Ba4Sb2Sn2AsP (Pm)

This crystal was built from Ba2SbSnP (P21/m) by making a 1 + 1 superlattice of P and As (010) planes (on the ordered crystal's own axes).

VASP relaxed the cell in r2SCAN, with PBE PAW potentials (P, As, Sn_d, Sb, Ba_sv_GW), a 520 eV cutoff, Gaussian smearing of 0.02 eV. That geometry also served for the hybrid HSE06 (PySCF). A copy was also relaxed with PBEsol (VASP).

Computing times, on virtual CPUs of a shared Intel Xeon server
Method | k-points | One run
r2SCAN (VASP) | 5×3×2 | not given
r2SCAN (GPAW) | 5×3×2 | 5.7 min on 6 CPUs
PBEsol (VASP) | 5×3×2 | not given
r2SCAN+rVV10 (VASP) | 5×3×2 | not given
r2SCAN0 (VASP) | 3×2×1 | not given
HSE06 (PySCF) | 3×2×1 | not given
One run is the wall time to compute the 10-atom cell from scratch, at fixed geometry with those k-points, plus any analysis of its bands, orbitals and charges, which differs between methods.

The HSE06 k-mesh misses a band edge, which was reached by a step of 0.46 eV along the r2SCAN bands. Spin-orbit coupling is left out of the properties listed below, though the crystal holds Sb. The formation energy's elemental references include orthorhombic P.

Method | Band gap (eV) | Formation energy (eV/atom) | Volume per atom (Å³)
r2SCAN | 0.07 | −0.994 | 38.72
HSE06 | 0.21 | n/a | n/a
PBEsol | 0.00 | −0.825 | 37.07

r2SCAN0 typically makes a semiconductor's gap 0.7 eV too wide. The hybrid r2SCAN0 in the program VASP disagrees on the band gap, giving 0.96 eV.

At 0 K, the machine-learned potential SevenNet-0 finds no imaginary vibration in a supercell of 40 atoms.

The crystal is monoclinic (Pm). Its primitive cell in POSCAR format:
Ba4Sb2Sn2AsP
1.0
0 0 -4.6492
2.617 -7.2259 0
-11.5082 -0.0455 0
As P Sn Sb Ba
1 1 2 2 4
Direct
0.25 0.1662 0.1799
0.75 0.8291 0.8178
0.25 0.5275 0.2155
0.75 0.4822 0.7856
0.25 0.3034 0.6386
0.75 0.6964 0.3675
0.25 0.7852 0.6186
0.75 0.2159 0.3854
0.25 0.7629 0.996
0.75 0.2311 0.9951